Relaxed structures: RbSnBi

In RbSnBi, every Sn atom was replaced by Ge or Pb. Each began in the structure of RbSnBi, and the atoms and the lattice relaxed within its symmetry.

RbSnBi (P63mc), relaxed in PBEsol (VASP):
{"group": "P6_3mc", "cell": {"a": 4.521, "c": 13.499}, "sites": [["Bi", "2b", "1/3", "2/3", 0.3058], ["Rb", "2b", "1/3", "2/3", 0.9998], ["Sn", "2a", 0, 0, 0.1982]]}

RbSnBi (P63mc), relaxed in N12 (VASP):
{"group": "P6_3mc", "cell": {"a": 4.573, "c": 13.712}, "sites": [["Bi", "2b", "1/3", "2/3", 0.3045], ["Rb", "2b", "1/3", "2/3", 0.0006], ["Sn", "2a", 0, 0, 0.1988]]}

RbSnBi (P63mc), relaxed in LDA (GPAW):
{"group": "P6_3mc", "cell": {"a": 4.466, "c": 13.169}, "sites": [["Bi", "2b", "1/3", "2/3", 0.3069], ["Rb", "2b", "1/3", "2/3", 0.9995], ["Sn", "2a", 0, 0, 0.1974]]}

RbSnBi (P63mc), relaxed in r2SCAN+D3(BJ) (VASP):
{"group": "P6_3mc", "cell": {"a": 4.539, "c": 13.547}, "sites": [["Bi", "2b", "1/3", "2/3", 0.3057], ["Rb", "2b", "1/3", "2/3", 0], ["Sn", "2a", 0, 0, 0.1982]]}

RbGeBi (P63mc), relaxed in PBEsol (VASP):
{"group": "P6_3mc", "cell": {"a": 4.277, "c": 13.367}, "sites": [["Bi", "2b", "1/3", "2/3", 0.2986], ["Ge", "2a", 0, 0, 0.197], ["Rb", "2b", "1/3", "2/3", 0.0082]]}

RbGeBi (P63mc), relaxed in N12 (VASP):
{"group": "P6_3mc", "cell": {"a": 4.314, "c": 13.571}, "sites": [["Bi", "2b", "1/3", "2/3", 0.2973], ["Ge", "2a", 0, 0, 0.1973], ["Rb", "2b", "1/3", "2/3", 0.0092]]}

RbGeBi (P63mc), relaxed in LDA (GPAW):
{"group": "P6_3mc", "cell": {"a": 4.226, "c": 13.079}, "sites": [["Bi", "2b", "1/3", "2/3", 0.2997], ["Ge", "2a", 0, 0, 0.1965], ["Rb", "2b", "1/3", "2/3", 0.0076]]}

RbGeBi (P63mc), relaxed in r2SCAN+D3(BJ) (VASP):
{"group": "P6_3mc", "cell": {"a": 4.292, "c": 13.415}, "sites": [["Bi", "2b", "1/3", "2/3", 0.2985], ["Ge", "2a", 0, 0, 0.1971], ["Rb", "2b", "1/3", "2/3", 0.0082]]}

RbPbBi (P63mc), relaxed in r2SCAN (VASP):
{"group": "P6_3mc", "cell": {"a": 4.71, "c": 13.339}, "sites": [["Bi", "2b", "1/3", "2/3", 0.3091], ["Pb", "2a", 0, 0, 0.1989], ["Rb", "2b", "1/3", "2/3", 0.9957]]}

RbPbBi (P63mc), relaxed in LDA (GPAW):
{"group": "P6_3mc", "cell": {"a": 4.59, "c": 12.87}, "sites": [["Bi", "2b", "1/3", "2/3", 0.3106], ["Pb", "2a", 0, 0, 0.1969], ["Rb", "2b", "1/3", "2/3", 0.9963]]}

RbPbBi (P63mc), relaxed in r2SCAN+D3(BJ) (VASP):
{"group": "P6_3mc", "cell": {"a": 4.677, "c": 13.192}, "sites": [["Bi", "2b", "1/3", "2/3", 0.3097], ["Pb", "2a", 0, 0, 0.1977], ["Rb", "2b", "1/3", "2/3", 0.9963]]}

RbPbBi (P63mc), held on the lattice of RbSnBi, relaxed in r2SCAN (VASP):
{"group": "P6_3mc", "cell": {"a": 4.568, "c": 13.668}, "sites": [["Bi", "2b", "1/3", "2/3", 0.3091], ["Pb", "2a", 0, 0, 0.1978], ["Rb", "2b", "1/3", "2/3", 0.997]]}

RbPbBi (P63mc), held on the lattice of RbSnBi, relaxed in PBEsol (VASP):
{"group": "P6_3mc", "cell": {"a": 4.522, "c": 13.497}, "sites": [["Bi", "2b", "1/3", "2/3", 0.31], ["Pb", "2a", 0, 0, 0.1971], ["Rb", "2b", "1/3", "2/3", 0.9968]]}

RbPbBi (P63mc), held on the lattice of RbSnBi, relaxed in N12 (VASP):
{"group": "P6_3mc", "cell": {"a": 4.573, "c": 13.711}, "sites": [["Bi", "2b", "1/3", "2/3", 0.3093], ["Pb", "2a", 0, 0, 0.1981], ["Rb", "2b", "1/3", "2/3", 0.9964]]}

RbPbBi (P63mc), held on the lattice of RbSnBi, relaxed in LDA (GPAW):
{"group": "P6_3mc", "cell": {"a": 4.466, "c": 13.169}, "sites": [["Bi", "2b", "1/3", "2/3", 0.3106], ["Pb", "2a", 0, 0, 0.1959], ["Rb", "2b", "1/3", "2/3", 0.9974]]}

RbPbBi (P63mc), held on the lattice of RbSnBi, relaxed in r2SCAN+D3(BJ) (VASP):
{"group": "P6_3mc", "cell": {"a": 4.54, "c": 13.547}, "sites": [["Bi", "2b", "1/3", "2/3", 0.3096], ["Pb", "2a", 0, 0, 0.1968], ["Rb", "2b", "1/3", "2/3", 0.9974]]}
